Relaxed structures: Zn2PH

In Zn2PH at 6 GPa, every Zn atom was replaced by Mg, Ca, Cu or Cd. Each began in the structure of Zn2PH, and the atoms and the lattice relaxed at 6 GPa within its symmetry.

Zn2PH (P-6m2), at 6 GPa, relaxed in AM05 (SIESTA):
{"group": "P-6m2", "cell": {"a": 3.881, "c": 4.57}, "sites": [["H", "1b", 0, 0, 0.5], ["P", "1e", "2/3", "1/3", 0], ["Zn", "1a", 0, 0, 0], ["Zn", "1f", "2/3", "1/3", 0.5]]}

Mg2PH (P-6m2), at 6 GPa, relaxed in r2SCAN (VASP):
{"group": "P-6m2", "cell": {"a": 4.133, "c": 4.732}, "sites": [["H", "1b", 0, 0, 0.5], ["Mg", "1a", 0, 0, 0], ["Mg", "1f", "2/3", "1/3", 0.5], ["P", "1e", "2/3", "1/3", 0]]}

Mg2PH (P-6m2), at 6 GPa, relaxed in PBEsol (VASP):
{"group": "P-6m2", "cell": {"a": 4.122, "c": 4.735}, "sites": [["H", "1b", 0, 0, 0.5], ["Mg", "1a", 0, 0, 0], ["Mg", "1f", "2/3", "1/3", 0.5], ["P", "1e", "2/3", "1/3", 0]]}

Mg2PH (P-6m2), at 6 GPa, relaxed in AM05 (SIESTA):
{"group": "P-6m2", "cell": {"a": 4.153, "c": 4.768}, "sites": [["H", "1b", 0, 0, 0.5], ["Mg", "1a", 0, 0, 0], ["Mg", "1f", "2/3", "1/3", 0.5], ["P", "1e", "2/3", "1/3", 0]]}

Ca2PH (P-6m2), at 6 GPa, relaxed in r2SCAN (VASP):
{"group": "P-6m2", "cell": {"a": 4.55, "c": 5.313}, "sites": [["Ca", "1a", 0, 0, 0], ["Ca", "1f", "2/3", "1/3", 0.5], ["H", "1b", 0, 0, 0.5], ["P", "1e", "2/3", "1/3", 0]]}

Ca2PH (P-6m2), at 6 GPa, relaxed in PBEsol (VASP):
{"group": "P-6m2", "cell": {"a": 4.499, "c": 5.264}, "sites": [["Ca", "1a", 0, 0, 0], ["Ca", "1f", "2/3", "1/3", 0.5], ["H", "1b", 0, 0, 0.5], ["P", "1e", "2/3", "1/3", 0]]}

Ca2PH (P-6m2), at 6 GPa, relaxed in AM05 (SIESTA):
{"group": "P-6m2", "cell": {"a": 4.511, "c": 5.275}, "sites": [["Ca", "1a", 0, 0, 0], ["Ca", "1f", "2/3", "1/3", 0.5], ["H", "1b", 0, 0, 0.5], ["P", "1e", "2/3", "1/3", 0]]}

Cu2PH (P-6m2), at 6 GPa, relaxed in r2SCAN (VASP):
{"group": "P-6m2", "cell": {"a": 3.769, "c": 4.222}, "sites": [["Cu", "1a", 0, 0, 0], ["Cu", "1f", "2/3", "1/3", 0.5], ["H", "1b", 0, 0, 0.5], ["P", "1e", "2/3", "1/3", 0]]}

Cu2PH (P-6m2), at 6 GPa, relaxed in PBEsol (VASP):
{"group": "P-6m2", "cell": {"a": 3.749, "c": 4.209}, "sites": [["Cu", "1a", 0, 0, 0], ["Cu", "1f", "2/3", "1/3", 0.5], ["H", "1b", 0, 0, 0.5], ["P", "1e", "2/3", "1/3", 0]]}

Cu2PH (P-6m2), at 6 GPa, relaxed in AM05 (SIESTA):
{"group": "P-6m2", "cell": {"a": 3.746, "c": 4.234}, "sites": [["Cu", "1a", 0, 0, 0], ["Cu", "1f", "2/3", "1/3", 0.5], ["H", "1b", 0, 0, 0.5], ["P", "1e", "2/3", "1/3", 0]]}

Cd2PH (P-6m2), at 6 GPa, relaxed in r2SCAN (VASP):
{"group": "P-6m2", "cell": {"a": 4.228, "c": 4.953}, "sites": [["Cd", "1a", 0, 0, 0], ["Cd", "1f", "2/3", "1/3", 0.5], ["H", "1b", 0, 0, 0.5], ["P", "1e", "2/3", "1/3", 0]]}

Cd2PH (P-6m2), at 6 GPa, relaxed in PBEsol (VASP):
{"group": "P-6m2", "cell": {"a": 4.191, "c": 4.926}, "sites": [["Cd", "1a", 0, 0, 0], ["Cd", "1f", "2/3", "1/3", 0.5], ["H", "1b", 0, 0, 0.5], ["P", "1e", "2/3", "1/3", 0]]}

Cd2PH (P-6m2), at 6 GPa, relaxed in AM05 (SIESTA):
{"group": "P-6m2", "cell": {"a": 4.201, "c": 4.947}, "sites": [["Cd", "1a", 0, 0, 0], ["Cd", "1f", "2/3", "1/3", 0.5], ["H", "1b", 0, 0, 0.5], ["P", "1e", "2/3", "1/3", 0]]}
